Crystal record: SrLa2InN (P4/mmm)

The starting structure is a calculated one from the Alexandria database (agm001614575).

We optimised the atoms and lattice with plane-wave r2SCAN in our DFT code, keeping the symmetry. For comparison we relaxed it with the hybrid HSE06 (our DFT code).

Computing times, on virtual CPUs of a shared AMD EPYC server
Method | k-points | One run
r2SCAN (our DFT code) | 7×7×7 | 24 s on 1 CPU
r2SCAN+SOC (our DFT code) | 7×7×7 | 50 s on 1 CPU
MS-B86bl (VASP) | 7×7×7 | not given
HSE06 (our DFT code) | 6×6×6 | 62 s on 2 CPUs
One run is the wall time to compute the 5-atom cell from scratch, at fixed geometry with those k-points, plus any analysis of its bands, orbitals and charges, which differs between methods.

The plasma energy is the unscreened one, from the bands' slopes on the Fermi surface, which was sampled on a fine grid of its own, and not on the k-mesh. It is not the plasmon's energy, which is shifted by transitions between bands. Among metals that have been measured, Drude fits to optical data mostly come within 10% of such values for simple and noble metals. They are up to about 40% lower for transition metals and their compounds, and lower still for strongly correlated ones. The mean over directions is a root mean square. The product ρλ of resistivity and mean free path follows from the Fermi surface alone, which was sampled on a fine grid of its own, and not on the k-mesh. It assumes one mean free path λ for all electrons, and gives neither ρ nor λ by itself. The smaller it is, the less resistivity a thin film's or wire's surfaces add. As a guide to real films it is rough: among metals that have been measured, fits to resistivity against thickness match it for some, and are larger for most, at times tenfold. The mean over directions is a harmonic one. HSE06 tends to make a metal's bands too wide and its moments too large, so a GGA is often nearer to measurement.

{"space_group": "P4/mmm (No. 123)", "abc_angstrom": [5.137, 5.137, 5.253], "angles": [90, 90, 90], "sites": [["N", "1b", 0, 0, 0.5], ["Sr", "1a", 0, 0, 0], ["In", "1c", 0.5, 0.5, 0], ["La", "2e", 0, 0.5, 0.5]]}

Method | Formation energy (eV/atom) | Volume per atom (Å³) | Drude plasma energy (mean over directions), in eV | Resistivity times mean free path, ρλ (mean over directions), in 10⁻¹⁶ Ω m²
r2SCAN | −0.934 | 27.73 | 1.92 | 40.1
HSE06 | −0.842 | 27.67 | n/a | n/a

It has no band gap in r2SCAN, and the states at the Fermi level are mainly La d and In p. It has none in HSE06 either. PBEsol in our DFT code disagrees on the resistivity times mean free path, ρλ (mean over directions), giving 26.5 × 10⁻¹⁶ Ω m². LDA in the program GPAW has no result, as it didn't converge within the allowed steps.

At 0 K, PBEsol in our DFT code finds an imaginary vibration in a supercell of 40 atoms, which may only come from too few k-points, though PBEsol in the program VASP finds no imaginary vibration at the zone centre.